Computed properties of Zn2GaIn3O8 (Cm)

This crystal was modelled from Zn2GaAl3O8 (Cm; itself made from InGaZnO4 by substitution) by replacing Al by In.

How was it computed?
The geometry is from PBE (Quantum ESPRESSO, 50 Ry cutoff) under symmetry constraints. Single-point runs followed with mBJ (VASP). Values from the machine-learned potential SevenNet-l3i5 follow a separate relaxation.

Computing times, on virtual CPUs of a shared server
Method | k-points | One run
PBE (Quantum ESPRESSO) | 9×5×9 | 7.3 min on 16 CPUs
mBJ (VASP) | 9×5×9 | not given
SevenNet-l3i5 | n/a | 1 s on 1 CPU
One run is the wall time to compute the 14-atom cell from scratch, at fixed geometry with those k-points, plus any analysis of its bands, orbitals and charges, which differs between methods.

What does the calculation predict?
Band gap (eV): PBE gives 0.83, mBJ gives 2.39
Formation energy (eV/atom): PBE gives −1.546, SevenNet-l3i5 gives −1.564
Volume per atom (Å³): PBE gives 12.77, SevenNet-l3i5 gives 12.85
Bulk modulus (GPa): SevenNet-l3i5 gives 145
Harmonic-mean electron mass (m_e): PBE gives 0.160, mBJ gives 0.312

In PBE the gap is direct; the valence edge is mainly O p; the conduction edge is mainly In s and O s.

What is known of its stability?
At 0 K, SevenNet-l3i5 finds no imaginary vibration in a supercell of 28 atoms.

Where are the atoms?
The crystal is monoclinic (Cm). Its primitive cell in fractional coordinates:
a, b, c = 3.416, 5.937, 9.028 Å; α, β, γ = 96.13°, 100.9°, 90°
O 0.4438 0.1449 0.8876
O 0.0596 0.3538 0.1191
O 0.1806 0.0379 0.3612
O 0.3035 0.432 0.607
O 0.943 0.6518 0.8861
O 0.5647 0.8547 0.1294
O 0.6847 0.5814 0.3694
O 0.7964 0.9377 0.5927
In 0.1807 0.3894 0.3613
In 0.0037 0.9996 0.0074
In 0.4999 0.5015 0.9998
Zn 0.3307 0.1056 0.6613
Zn 0.8293 0.617 0.6585
Ga 0.6795 0.8927 0.359